Trigonal BaTiAs2O8 from first principles

This crystal was modelled from BaHfAs2O8 (P-3) by replacing Hf by Ti.

We optimised the atoms and lattice with plane-wave HSE06 in our DFT code, keeping the symmetry. We then ran the hybrid DD-r2SCANH+SOC (our DFT code) on the result. For comparison we relaxed it with r2SCAN (our DFT code) and the machine-learned potential SevenNet-0.

Computing times, on virtual CPUs of a shared AMD EPYC server
Method | k-points | One run
HSE06 (our DFT code) | 6×6×4 | 44 s on 4 CPUs
HSE06 (VASP) | 3×3×2 | not given
r2SCAN (our DFT code) | 6×6×4 | 30 s on 1 CPU
MS0 (VASP) | 6×6×4 | not given
DD-r2SCANH+SOC (our DFT code) | 3×3×2 | 3.2 min on 2 CPUs
HSE06+BSE (VASP) | 5×5×3 | not given
SevenNet-0 | n/a | under 1 s on 1 CPU
One run is the wall time to compute the 12-atom cell from scratch, at fixed geometry with those k-points, plus any analysis of its bands, orbitals and charges, which differs between methods. One run of DD-r2SCANH+SOC (our DFT code) leaves out the run for its permittivity. Semilocal runs correct the energies, forces and stresses of HSE06 (VASP) for a coarse k-mesh, and a single run's time leaves them out. The time of a method with +BSE in its name includes its semilocal bands and screening, but not the run whose gap it borrows.

DD-r2SCANH is a dielectric-dependent global hybrid on r2SCAN, whose share of exact exchange is 1/ε∞. By the cell's electronic permittivity in r2SCAN, 1/ε∞ is 28.1%.

Trigonal, P-3 (No. 147), with a = 5.136 Å, c = 7.719 Å
O 2d (1/3, 2/3, 0.065), 6g (0.0630, 0.3257, 0.348)
As 2d (1/3, 2/3, 0.280)
Ba 1a (0, 0, 0)
Ti 1b (0, 0, 1/2)

Ti has 6 O at 1.93 Å; As has 4 O at 1.65 to 1.69 Å.

Band gap (eV): HSE06 gives 4.72, r2SCAN gives 3.30, DD-r2SCANH+SOC gives 6.08
Formation energy (eV/atom): HSE06 gives −2.175, r2SCAN gives −2.277, SevenNet-0 gives −2.106
Volume per atom (Å³): HSE06 gives 14.69, r2SCAN gives 14.39, SevenNet-0 gives 15.16
Bulk modulus (GPa): SevenNet-0 gives 41
Shear modulus (GPa): SevenNet-0 gives 26
Debye temperature from elasticity (K): SevenNet-0 gives 329
Highest TO phonon at Γ (cm⁻¹): SevenNet-0 gives 896

In HSE06 the gap is indirect. Excitons were added by the Bethe-Salpeter equation (HSE06+BSE, in VASP), on PBEsol bands moved rigidly to the gap of HSE06. In tests, such excitons' binding energies lay up to 35% above those of published calculations. The ions are held still. In a polar crystal their screening weakens the real binding, at times severalfold if it is well under 1 eV. The equation's k-mesh and limited bands can put its refractive index 5% off, or 10% near the absorption edge. HSE06's gap is often 1 to 3 eV too narrow in a wide-gap crystal, and about 1 eV in a thin film, which puts the excitons too low by as much, and an index up to 15% too high. In HSE06+BSE, the lowest direct exciton's binding energy is 1.10 eV, the lowest bright exciton's energy is 4.16 eV and the mean refractive index at 589 nm is 2.04. The binding energy counts from the smallest direct gap, and that exciton is dark or weak.

At 0 K, PBEsol in the program VASP finds no imaginary vibration at the zone centre.